Relaxed structures from a DFT study of interstitial Na in GaAs (F-43m)

They can include metastable forms, forms that only their symmetry keeps from distorting, and reference structures, such as a clean host or a free molecule. Many lattices were held, and may come from another functional.

A supercell with the defect (32 As, 32 Ga and 1 Na atoms, charge +1), relaxed in r2SCAN:
65
Lattice="0 11.3437 0 -11.3437 0 0 0 0 11.3437" pbc="T T T"
Ga -2.844 2.845 0.01
Ga -0.01 5.679 0.01
Ga -8.5 8.501 0.01
Ga -5.666 11.335 0.01
Ga -8.404 2.941 0.106
Ga -0.106 11.239 0.106
As -9.926 1.419 1.443
As -4.254 1.419 1.417
As -1.419 4.256 1.419
As -9.926 7.091 1.417
As -4.254 7.091 1.424
As -7.089 9.926 1.419
As -7.026 4.319 1.482
As -1.482 9.863 1.482
Ga -0.01 2.845 2.844
Ga -2.835 5.67 2.835
Ga -5.674 8.509 2.835
Ga -8.5 11.335 2.844
Ga -2.858 0.013 2.858
Ga -5.652 2.823 2.858
Ga -8.522 5.693 2.858
Ga -11.332 8.487 2.858
As -7.091 1.419 4.254
As -1.417 1.419 4.254
As -9.926 4.254 4.254
As -4.254 4.261 4.254
As -7.084 7.091 4.254
As -1.424 7.091 4.254
As -9.926 9.928 4.254
As -4.254 9.921 4.254
Ga -5.652 0.013 5.652
Ga -8.5 2.845 5.666
Ga -2.858 2.823 5.651
Ga -11.332 5.693 5.652
Ga -5.674 5.67 5.674
Ga -8.522 8.487 5.652
Ga -2.835 8.509 5.674
Ga -0.01 11.335 5.666
As -1.482 4.319 7.026
As -7.026 9.863 7.026
As -9.926 1.419 7.066
As -4.254 1.419 7.09
As -7.089 4.256 7.089
As -9.926 7.091 7.09
As -4.254 7.091 7.083
As -1.419 9.926 7.089
Ga -0.106 2.941 8.404
Ga -8.405 11.239 8.404
Ga -5.666 2.845 8.5
Ga -8.5 5.679 8.499
Ga -2.858 5.693 8.522
Ga -5.652 8.487 8.522
Ga -0.01 8.501 8.5
Ga -2.844 11.335 8.499
Na -9.928 1.42 9.927
As -7.066 1.419 9.926
As -1.443 1.419 9.926
As -9.926 4.28 9.926
As -4.254 4.254 9.926
As -7.091 7.091 9.926
As -1.417 7.091 9.926
As -9.926 9.903 9.926
As -4.254 9.928 9.926
Ga -5.652 5.693 11.332
Ga -2.858 8.487 11.331

A supercell with the defect (108 As, 108 Ga and 1 Na atoms, charge +1), relaxed in r2SCAN:
217
Lattice="0 17.0155 0 -17.0155 0 0 0 0 17.0155" pbc="T T T"
Ga -5.677 -0.002 0.002
Ga -8.502 2.838 0.002
Ga -2.85 2.847 0.011
Ga -5.676 5.677 0.003
Ga -0.011 5.686 0.011
Ga -14.178 8.513 0.002
Ga -8.501 8.514 0
Ga -2.841 8.512 0.003
Ga -11.338 11.34 0.003
Ga -5.678 11.337 0
Ga -0.002 11.339 0.002
Ga -14.168 14.166 0.011
Ga -8.504 14.174 0.003
Ga -11.329 17.005 0.011
Ga -14.071 2.945 0.109
Ga -0.109 16.907 0.109
As -15.598 1.418 1.446
As -9.918 1.417 1.42
As -4.262 1.419 1.42
As -7.09 4.255 1.42
As -1.422 4.258 1.422
As -15.599 7.097 1.42
As -9.913 7.102 1.424
As -4.256 7.091 1.42
As -12.76 9.926 1.42
As -7.09 9.926 1.421
As -1.42 9.925 1.42
As -4.267 12.749 1.424
As -15.597 12.754 1.42
As -9.924 12.76 1.42
As -12.758 15.594 1.422
As -7.09 15.596 1.42
As -12.691 4.325 1.489
As -1.489 15.526 1.489
Ga -5.676 2.839 2.841
Ga -0.011 2.847 2.85
Ga -8.502 5.674 2.838
Ga -2.841 5.677 2.841
Ga -11.341 8.513 2.838
Ga -5.673 8.509 2.838
Ga -0.003 8.512 2.841
Ga -14.176 11.34 2.841
Ga -8.507 11.343 2.838
Ga -2.838 11.339 2.838
Ga -11.338 14.175 2.841
Ga -5.677 14.177 2.838
Ga -14.168 17.005 2.85
Ga -8.504 17.012 2.841
Ga -2.867 0.014 2.867
Ga -11.313 2.822 2.867
Ga -14.194 5.703 2.867
Ga -17.001 14.149 2.867
As -12.76 1.417 4.262
As -7.09 1.418 4.257
As -1.42 1.419 4.262
As -15.599 4.256 4.262
As -9.913 4.259 4.267
As -4.256 4.255 4.256
As -12.756 7.102 4.267
As -7.089 7.092 4.256
As -1.42 7.091 4.256
As -15.598 9.926 4.257
As -9.924 9.927 4.256
As -4.256 9.924 4.256
As -1.424 12.749 4.267
As -12.76 12.76 4.256
As -7.091 12.76 4.256
As -15.597 15.595 4.262
As -9.924 15.596 4.256
As -4.267 15.592 4.267
Ga -5.678 0 5.678
Ga -0.002 -0.002 5.677
Ga -14.178 2.838 5.677
Ga -8.501 2.836 5.678
Ga -2.841 2.839 5.676
Ga -11.341 5.674 5.677
Ga -5.673 5.674 5.672
Ga -0.003 5.677 5.676
Ga -14.18 8.514 5.678
Ga -8.507 8.509 5.673
Ga -2.838 8.509 5.672
Ga -11.341 11.343 5.672
Ga -5.673 11.343 5.673
Ga 0 11.337 5.678
Ga -14.176 14.174 5.676
Ga -8.507 14.178 5.672
Ga -2.838 14.177 5.677
Ga -11.338 17.012 5.676
As -15.598 1.418 7.09
As -9.923 1.418 7.09
As -4.257 1.418 7.09
As -12.76 4.255 7.09
As -7.09 4.257 7.09
As -1.42 4.255 7.09
As -15.598 7.092 7.09
As -9.924 7.092 7.091
As -4.256 7.092 7.089
As -12.759 9.926 7.09
As -7.09 9.926 7.09
As -1.421 9.926 7.09
As -15.598 12.759 7.09
As -9.924 12.76 7.089
As -4.256 12.76 7.091
As -12.76 15.596 7.09
As -7.09 15.594 7.09
As -1.42 15.596 7.09
Ga -14.178 -0.002 8.502
Ga -8.501 0 8.501
Ga -11.338 2.839 8.504
Ga -5.678 2.836 8.501
Ga -0.002 2.838 8.502
Ga -14.176 5.677 8.504
Ga -8.507 5.674 8.507
Ga -2.838 5.674 8.502
Ga -11.341 8.509 8.507
Ga -5.673 8.509 8.507
Ga 0 8.514 8.501
Ga -14.18 11.337 8.501
Ga -8.507 11.343 8.507
Ga -2.838 11.343 8.507
Ga -11.341 14.177 8.502
Ga -5.673 14.178 8.507
Ga -0.003 14.174 8.504
Ga -2.841 17.012 8.504
As -12.76 1.419 9.918
As -7.09 1.418 9.923
As -1.42 1.417 9.918
As -15.597 4.256 9.918
As -9.924 4.255 9.924
As -4.267 4.259 9.913
As -12.76 7.091 9.924
As -7.091 7.092 9.924
As -1.424 7.102 9.913
As -15.598 9.926 9.923
As -9.924 9.924 9.924
As -4.256 9.927 9.924
As -12.756 12.749 9.913
As -7.089 12.76 9.924
As -1.42 12.76 9.924
As -15.599 15.595 9.918
As -9.913 15.592 9.913
As -4.256 15.596 9.924
Ga -11.313 0.014 11.313
Ga -14.168 2.847 11.329
Ga -8.504 2.839 11.338
Ga -2.867 2.822 11.313
Ga -17.001 5.703 11.313
Ga -11.338 5.677 11.338
Ga -5.677 5.674 11.341
Ga -14.176 8.512 11.338
Ga -8.507 8.509 11.341
Ga -2.838 8.513 11.341
Ga -11.341 11.339 11.341
Ga -5.673 11.343 11.341
Ga -0.003 11.34 11.338
Ga -14.194 14.149 11.313
Ga -8.502 14.177 11.341
Ga -2.841 14.175 11.338
Ga -5.676 17.012 11.338
Ga -0.011 17.005 11.329
As -15.598 1.418 12.734
As -1.489 4.325 12.691
As -12.691 15.526 12.691
As -9.918 1.419 12.76
As -4.262 1.417 12.76
As -12.758 4.258 12.758
As -7.09 4.255 12.76
As -15.597 7.097 12.76
As -9.924 7.091 12.76
As -4.267 7.102 12.756
As -12.76 9.925 12.76
As -7.09 9.926 12.759
As -1.42 9.926 12.76
As -9.913 12.749 12.756
As -15.599 12.754 12.76
As -4.256 12.76 12.76
As -7.09 15.596 12.76
As -1.422 15.594 12.758
Ga -0.109 2.945 14.071
Ga -14.071 16.907 14.071
Ga -8.502 -0.002 14.178
Ga -11.329 2.847 14.168
Ga -5.677 2.838 14.178
Ga -14.168 5.686 14.168
Ga -8.504 5.677 14.176
Ga -2.867 5.703 14.194
Ga -11.338 8.512 14.176
Ga -5.678 8.514 14.18
Ga -0.002 8.513 14.178
Ga -14.178 11.339 14.178
Ga -8.501 11.337 14.18
Ga -2.841 11.34 14.176
Ga -11.313 14.149 14.194
Ga -5.676 14.174 14.176
Ga -0.011 14.166 14.168
Ga -2.85 17.005 14.168
Na -15.598 1.418 15.598
As -12.734 1.418 15.598
As -7.09 1.418 15.598
As -1.446 1.418 15.598
As -15.598 4.281 15.598
As -9.918 4.256 15.597
As -4.262 4.256 15.599
As -12.76 7.097 15.597
As -7.09 7.092 15.598
As -1.42 7.097 15.599
As -15.598 9.926 15.598
As -9.923 9.926 15.598
As -4.257 9.926 15.598
As -12.76 12.754 15.599
As -7.09 12.759 15.598
As -1.42 12.754 15.597
As -15.598 15.57 15.598
As -9.918 15.595 15.599
As -4.262 15.595 15.597
Ga -11.313 5.703 17.001
Ga -2.867 14.149 17.001

A supercell with the defect (32 As, 32 Ga and 1 Na atoms, charge +1), relaxed in HSE06 with r2SCAN's correction to the forces for the k-mesh:
65
Lattice="0 11.3332 0 -11.3332 0 0 0 0 11.3332" pbc="T T T"
Ga -2.841 2.843 0.01
Ga -0.01 5.674 0.01
Ga -8.492 8.494 0.01
Ga -5.661 11.324 0.01
Ga -8.397 2.938 0.105
Ga -0.106 11.229 0.106
As -9.917 1.417 1.441
As -4.25 1.417 1.416
As -1.418 4.252 1.418
As -9.917 7.084 1.416
As -4.25 7.084 1.423
As -7.082 9.916 1.418
As -7.019 4.315 1.481
As -1.482 9.853 1.481
Ga -0.01 2.843 2.841
Ga -2.833 5.665 2.832
Ga -5.669 8.501 2.832
Ga -8.491 11.324 2.841
Ga -2.856 0.013 2.855
Ga -5.646 2.82 2.855
Ga -8.514 5.688 2.855
Ga -11.321 8.479 2.855
As -4.25 4.257 4.25
As -1.423 7.084 4.25
As -7.084 1.417 4.25
As -1.416 1.417 4.25
As -9.917 4.25 4.25
As -7.077 7.084 4.25
As -9.917 9.918 4.25
As -4.25 9.911 4.25
Ga -5.647 0.013 5.646
Ga -2.855 2.82 5.646
Ga -11.321 5.688 5.646
Ga -8.514 8.479 5.646
Ga -8.492 2.843 5.661
Ga -5.669 5.665 5.669
Ga -2.833 8.501 5.668
Ga -0.01 11.324 5.661
As -1.482 4.315 7.019
As -7.02 9.854 7.02
As -9.917 1.418 7.06
As -4.25 1.417 7.084
As -7.082 4.252 7.082
As -9.917 7.084 7.084
As -4.25 7.084 7.077
As -1.418 9.916 7.082
Ga -0.105 2.939 8.396
Ga -8.398 11.231 8.398
Ga -5.661 2.843 8.491
Ga -8.491 5.674 8.491
Ga -2.856 5.688 8.514
Ga -5.647 8.479 8.513
Ga -0.01 8.494 8.492
Ga -2.841 11.324 8.491
Na -9.92 1.42 9.919
As -7.06 1.418 9.917
As -1.441 1.418 9.917
As -4.25 4.25 9.917
As -9.917 4.275 9.916
As -7.084 7.084 9.917
As -1.416 7.084 9.916
As -9.917 9.894 9.917
As -4.25 9.918 9.916
Ga -5.646 5.688 11.321
Ga -2.855 8.479 11.321

A supercell with the defect (32 As, 32 Ga and 1 Na atoms, charge +1), relaxed in PBEsol with r2SCAN's correction to the forces for the k-mesh:
65
Lattice="0 11.3667 0 -11.3667 0 0 0 0 11.3667" pbc="T T T"
Ga -2.848 2.85 0.009
Ga -0.01 5.689 0.009
Ga -8.517 8.52 0.009
Ga -5.679 11.358 0.009
Ga -8.418 2.95 0.109
Ga -0.111 11.258 0.111
As -9.946 1.421 1.444
As -4.263 1.422 1.418
As -1.422 4.264 1.422
As -9.946 7.105 1.418
As -4.263 7.105 1.427
As -7.103 9.946 1.422
As -7.034 4.334 1.49
As -1.493 9.875 1.493
Ga -0.009 2.85 2.848
Ga -2.84 5.681 2.84
Ga -5.686 8.526 2.84
Ga -8.517 11.358 2.848
Ga -2.866 0.015 2.865
Ga -5.662 2.827 2.864
Ga -8.541 5.706 2.865
Ga -11.352 8.503 2.865
As -7.107 1.422 4.262
As -1.419 1.422 4.263
As -9.945 4.261 4.262
As -4.263 4.27 4.262
As -7.098 7.105 4.263
As -1.428 7.105 4.262
As -9.946 9.949 4.263
As -4.263 9.939 4.263
Ga -5.662 0.016 5.662
Ga -8.517 2.85 5.679
Ga -2.865 2.827 5.662
Ga -11.351 5.706 5.662
Ga -5.686 5.681 5.686
Ga -8.54 8.504 5.662
Ga -2.84 8.526 5.686
Ga -0.009 11.358 5.679
As -1.49 4.334 7.034
As -7.035 9.879 7.035
As -9.947 1.422 7.082
As -4.263 1.422 7.106
As -7.103 4.264 7.103
As -9.945 7.106 7.107
As -4.263 7.105 7.098
As -1.422 9.946 7.103
Ga -0.11 2.95 8.418
Ga -8.42 11.26 8.42
Ga -5.679 2.85 8.517
Ga -8.517 5.689 8.517
Ga -2.865 5.706 8.541
Ga -5.663 8.504 8.54
Ga -0.009 8.52 8.517
Ga -2.848 11.358 8.517
Na -9.95 1.425 9.949
As -7.083 1.422 9.947
As -1.444 1.421 9.946
As -9.946 4.287 9.946
As -4.263 4.261 9.945
As -7.107 7.106 9.945
As -1.419 7.105 9.946
As -9.947 9.925 9.947
As -4.263 9.949 9.945
Ga -5.662 5.706 11.351
Ga -2.865 8.503 11.352
